Relaxed structures: Ti3In

In Ti3In, one Ti atom in 18 was replaced by Cr or Co. All runs used one cell of 24 atoms, in which the atoms and the lattice relaxed.

Ti3In (P63/mmc), relaxed in PBEsol (GPAW):
{"group": "P6_3/mmc", "cell": {"a": 5.827, "c": 4.729}, "sites": [["In", "2d", "1/3", "2/3", 0.75], ["Ti", "6h", 0.1649, 0.3298, 0.25]]}

Co substituting for Ti in Ti3In (P63/mmc), 1 in 18, spin-polarized, relaxed in PBEsol (GPAW):
24
Lattice="-2.9127 -4.9968 -4.6843 2.9127 -4.9968 4.6843 -5.8528 0 4.7012" pbc="T T T"
Ti -2.904 -6.615 -1.192
Ti -4.39 -4.166 -1.154
Ti -1.475 -4.095 -1.174
Ti -7.353 -5.855 1.121
Ti -1.422 -0.877 1.13
Ti -0.036 -8.361 1.177
In -2.924 -8.349 1.178
Ti -4.393 -5.827 1.183
Ti -1.455 -5.827 1.174
Ti -2.924 -3.425 1.178
In -5.866 -3.337 1.203
In 0.018 -3.337 1.154
Ti -4.473 -9.192 3.521
In -0.003 -6.665 3.537
In -5.851 -6.62 3.529
Ti -2.945 -6.615 3.548
Ti -1.459 -4.166 3.51
Ti 1.538 -4.195 3.52
Ti -4.373 -4.095 3.53
In -2.932 -1.669 3.504
Co -5.851 -1.548 3.529
Ti -4.348 -5.855 5.937
Ti -1.514 -5.873 5.911
Ti -2.9 -3.364 5.863
